Relaxed structures: Sc2CrPt9

One point defect at a time was put into Sc2CrPt9: Pt-on-Sc antisite; Pt vacancy (site 1 of 4); B interstitial. The perfect cell has 24 atoms. Its lattice was held, and the atoms relaxed.

A neutral Pt-on-Sc antisite in Sc2CrPt9 (P4/mmm), 24-atom cell, spin-polarized, relaxed in r2SCAN:
{"group": "I4mm", "cell": {"a": 5.586, "c": 23.783}, "sites": [["Cr", "2a", 0, 0, 0.5031], ["Cr", "2a", 0, 0, 0.9994], ["Pt", "2a", 0, 0, 0.1636], ["Pt", "4b", 0, 0.5, 0.166], ["Pt", "4b", 0, 0.5, 0.3345], ["Pt", "4b", 0, 0.5, 0.4995], ["Pt", "8c", 0.2489, 0.2489, 0.2503], ["Pt", "8c", 0.2491, 0.2491, 0.5809], ["Pt", "8c", 0.2495, 0.2495, 0.4187], ["Sc", "2a", 0, 0, 0.3353], ["Sc", "2a", 0, 0, 0.6661], ["Sc", "2a", 0, 0, 0.8331]]}

A neutral Pt-on-Sc antisite in Sc2CrPt9 (P4/mmm), 24-atom cell, spin-polarized, relaxed in PBEsol:
{"group": "I4mm", "cell": {"a": 5.543, "c": 23.596}, "sites": [["Cr", "2a", 0, 0, 0.5039], ["Cr", "2a", 0, 0, 0.9995], ["Pt", "2a", 0, 0, 0.1632], ["Pt", "4b", 0, 0.5, 0.1655], ["Pt", "4b", 0, 0.5, 0.3349], ["Pt", "4b", 0, 0.5, 0.4996], ["Pt", "8c", 0.2484, 0.2484, 0.5799], ["Pt", "8c", 0.2493, 0.2493, 0.2502], ["Pt", "8c", 0.2496, 0.2496, 0.4197], ["Sc", "2a", 0, 0, 0.3346], ["Sc", "2a", 0, 0, 0.6666], ["Sc", "2a", 0, 0, 0.833]]}

A neutral Pt vacancy (site 1 of 4) in Sc2CrPt9 (P4/mmm), 24-atom cell, spin-polarized, relaxed in r2SCAN:
{"group": "I4/mmm", "cell": {"a": 5.586, "c": 23.783}, "sites": [["Cr", "4c", 0, 0.5, 0], ["Pt", "2b", 0, 0, 0.5], ["Pt", "4e", 0, 0, 0.1639], ["Pt", "4e", 0, 0, 0.3347], ["Pt", "8f", 0.25, 0.25, 0.25], ["Pt", "16m", 0.2465, 0.2465, 0.0786], ["Sc", "8g", 0, 0.5, 0.1651]]}

A neutral Pt vacancy (site 1 of 4) in Sc2CrPt9 (P4/mmm), 24-atom cell, spin-polarized, relaxed in PBEsol:
{"group": "I4/mmm", "cell": {"a": 5.543, "c": 23.596}, "sites": [["Cr", "4c", 0, 0.5, 0], ["Pt", "2b", 0, 0, 0.5], ["Pt", "4e", 0, 0, 0.1632], ["Pt", "4e", 0, 0, 0.3359], ["Pt", "8f", 0.25, 0.25, 0.25], ["Pt", "16m", 0.2455, 0.2455, 0.0768], ["Sc", "8g", 0, 0.5, 0.1653]]}

A neutral B interstitial in Sc2CrPt9 (P4/mmm), 24-atom cell, spin-polarized, relaxed in r2SCAN:
{"group": "I4mm", "cell": {"a": 5.586, "c": 23.783}, "sites": [["B", "2a", 0, 0, 0.093], ["Cr", "4b", 0, 0.5, 0.0068], ["Pt", "2a", 0, 0, 0.0054], ["Pt", "2a", 0, 0, 0.1806], ["Pt", "2a", 0, 0, 0.3436], ["Pt", "2a", 0, 0, 0.5077], ["Pt", "2a", 0, 0, 0.678], ["Pt", "2a", 0, 0, 0.8439], ["Pt", "8c", 0.2406, 0.2406, 0.5919], ["Pt", "8c", 0.249, 0.249, 0.4264], ["Pt", "8c", 0.2491, 0.2491, 0.7613], ["Sc", "4b", 0, 0.5, 0.1786], ["Sc", "4b", 0, 0.5, 0.3443]]}

A neutral B interstitial in Sc2CrPt9 (P4/mmm), 24-atom cell, spin-polarized, relaxed in PBEsol:
{"group": "I4mm", "cell": {"a": 5.543, "c": 23.596}, "sites": [["B", "2a", 0, 0, 0.0937], ["Cr", "4b", 0, 0.5, 0.0063], ["Pt", "2a", 0, 0, 0.0057], ["Pt", "2a", 0, 0, 0.1809], ["Pt", "2a", 0, 0, 0.344], ["Pt", "2a", 0, 0, 0.5076], ["Pt", "2a", 0, 0, 0.6776], ["Pt", "2a", 0, 0, 0.8444], ["Pt", "8c", 0.2401, 0.2401, 0.5911], ["Pt", "8c", 0.2489, 0.2489, 0.7613], ["Pt", "8c", 0.249, 0.249, 0.4272], ["Sc", "4b", 0, 0.5, 0.1785], ["Sc", "4b", 0, 0.5, 0.344]]}
